Computed properties of CuCrAsI (R3m)

This crystal was modelled from CuCrAsBr (R3m; itself made from CuCrS2 by substitution) by replacing Br by I.

PBE: plane-wave DFT (VASP), gave the structure
PET-OMat-S: machine-learned potential, relaxed for itself

Computing times, on virtual CPUs of a shared server
Method | k-points | One run
PBE (VASP) | 11×11×11 | 2.6 min on 8 CPUs
PET-OMat-S | n/a | under 1 s on 1 CPU
One run is the wall time to compute the 4-atom cell from scratch, at fixed geometry with those k-points, plus any analysis of its bands, orbitals and charges, which differs between methods.

The density of states is a broadened average over interpolated bands, and can be 20% or more from the value at the Fermi level itself. The formation energy's elemental references include the I2 molecule. The Fermi velocity is from interpolated bands, which at times puts it 10 to 20% too low. The spins were started parallel, and another order may lie lower.

Trigonal, R3m (No. 160, hexagonal axes), with a = 3.910 Å, c = 20.733 Å
Cr 3a (0, 0, 0.0146)
Cu 3a (0, 0, 0.8455)
As 3a (0, 0, 0.7343)
I 3a (0, 0, 0.2494)

Property | Method and value
Formation energy (eV/atom) | PBE gives 0.100, PET-OMat-S gives 0.091
Spin moment per atom (μB) | PBE gives 0.75
Volume per atom (Å³) | PBE gives 22.87, PET-OMat-S gives 22.71
Bulk modulus (GPa) | PET-OMat-S gives 51
Density of states at E_F (states/eV per atom) | PBE gives 0.19
Mean Fermi velocity (10⁵ m/s) | PBE gives 2.1

It has no band gap in PBE, and the states at the Fermi level are mainly Cr d.

At 0 K, PET-OMat-S finds no imaginary vibration in a supercell of 16 atoms. In PBE it is unstable against its elements.